Computed properties of TaRh (Pm-3m)

This crystal was built from TiRh (P4/mmm) by replacing Ti by Sc, then replacing Sc by Ta.

r2SCAN: meta-GGA DFT (VASP), gave the structure
HSE06: hybrid DFT (our DFT code), at the r2SCAN geometry
PBEsol: plane-wave DFT (GPAW), relaxed for itself

Computing times, on virtual CPUs of a shared AMD EPYC server
Method | k-points | One run
r2SCAN (VASP) | 12×12×12 | not given
PBEsol (GPAW) | 12×12×12 | not given
LAK (VASP) | 12×12×12 | not given
MGGAC (VASP) | 12×12×12 | not given
HISS (our DFT code) | 11×11×11 | 33 s on 4 CPUs
HSE06 (our DFT code) | 11×11×11 | 31 s on 4 CPUs
RPA@PBEsol (VASP) | n/a | not given
PBEsol+DMFT (w2dynamics) | 20×20×20 | not given
One run is the wall time to compute the 2-atom cell from scratch, at fixed geometry with those k-points, plus any analysis of its bands, orbitals and charges, which differs between methods. The RPA's time for a cell covers about twenty starts of its program, on the primitive cell and several k-meshes, which count as one run. DMFT's k-points and times are for primitive cells, which can have fewer atoms, and one run covers its bands and all the iterations of its loop.

A machine-learned potential finds that this structure, once disturbed, distorts and gains at least 204 meV per atom. Optical values are for the mean permittivity over polarisations, from direct transitions, broadened by 0.1 eV or more, and lack excitons, local fields and phonons. They have a k-mesh of their own (32×32×32), which can leave them a few per cent off. Free electrons have Gaussian fillings of 0.2 eV here, and an assumed damping of 0.1 eV. In tests on known metals, the reflectance of orange or red light was typically 5 points off, but up to 30 in coloured ones such as copper and gold. In tests on known crystals, the index and extinction at 193 nm were typically 0.1 off, and at times 0.6. HSE06 tends to make a metal's bands too wide and its moments too large, so a GGA is often nearer to measurement. The density of states is a broadened average over interpolated bands, and can be 20% or more from the value at the Fermi level itself.

The crystal is cubic (Pm-3m). Its primitive cell in JSON:
{"lattice_angstrom": [[3.1772, 0.0, 0.0], [0.0, 3.1772, 0.0], [0.0, 0.0, 3.1772]], "species": ["Ta", "Rh"], "fractional": [[0.0, 0.0, 0.0], [0.5, 0.5, 0.5]]}

Property | Method and value
Formation energy (eV/atom) | r2SCAN gives −0.252, PBEsol gives −0.239
Volume per atom (Å³) | r2SCAN gives 16.04, PBEsol gives 15.82
Reflectance at 589 nm (%) | r2SCAN gives 40.7, PBEsol gives 39.3
Refractive index at 589 nm | r2SCAN gives 1.38, PBEsol gives 1.63
Extinction coefficient at 193 nm | r2SCAN gives 3.06, PBEsol gives 2.78
Density of states at E_F (states/eV per atom) | r2SCAN gives 1.35, HSE06 gives 1.02, PBEsol gives 1.42

It has no band gap in r2SCAN, and the states at the Fermi level are mainly Rh d and Ta d. It has none in HISS or HSE06 either. In VASP, PBEsol gives an extinction coefficient at 193 nm of 3.05 (while in GPAW it gives 2.78). LAK in the program VASP disagrees on the reflectance at 589 nm, giving 27.3%. Dynamical mean-field theory (PBEsol+DMFT in w2dynamics; U = 4.5 eV and J = 0.67 eV on Rh d) describes the paramagnet at 600 K. Such results depend on U and J. The paramagnet is a Fermi liquid. It has a mass enhancement of 1.1 and no large unscreened d moment.

At 0 K, PBEsol finds it unstable against strain. The RPA's numerical error is about 5 meV per atom in a crystal with a clear gap and 15 in one without (40 in a magnetic metal), or at times three times that, so it doesn't resolve smaller differences. In RPA@PBEsol (VASP), at the r2SCAN geometry and so with some strain energy, this crystal's formation energy from the elements is −0.267 eV/atom.